Crystal record: In2CuSn (P21/m)

In2CuSn was modelled from Ag2CuSn (P21/m; itself made from Ag3Sn by substitution) by replacing Ag by In.

Method
GPAW relaxed the cell in PBEsol, with GPAW's PBE PAW data sets, plane waves to 550 eV, Gaussian smearing of 0.1 eV. A copy was also relaxed with the machine-learned potential PET-MAD-S 1.6.

Computing times, on virtual CPUs of a shared server
Method | k-points | One run
PBEsol (GPAW) | 8×9×7 | 4.3 min on 8 CPUs
PET-MAD-S 1.6 | n/a | under 1 s on 1 CPU
One run is the wall time to compute the 8-atom cell from scratch, at fixed geometry with those k-points, plus any analysis of its bands, orbitals and charges, which differs between methods.

The cell's proportions changed by 59% as it relaxed. The density of states is a broadened average over interpolated bands, and can be 20% or more from the value at the Fermi level itself.

Properties
Property | PBEsol | PET-MAD-S 1.6
Formation energy (eV/atom) | −0.005 | 0.040
Volume per atom (Å³) | 21.60 | 22.23
Bulk modulus (GPa) | n/a | 50
Density of states at E_F (states/eV per atom) | 0.39 | n/a

It has no band gap in PBEsol.

Stability
At 0 K, PET-MAD-S 1.6 finds no imaginary vibration in a supercell of 32 atoms.

Structure
data_In2CuSn
_symmetry_space_group_name_H-M 'P21/m'
_symmetry_Int_Tables_number 11
_cell_length_a 5.284
_cell_length_b 4.025
_cell_length_c 8.289
_cell_angle_alpha 90
_cell_angle_beta 101.38
_cell_angle_gamma 90
loop_
_atom_site_label
_atom_site_fract_x
_atom_site_fract_y
_atom_site_fract_z
Cu1 0.1463 0.75 0.5282
In1 0.2084 0.25 0.7582
In2 0.2428 0.75 0.0439
Sn1 0.3332 0.25 0.3577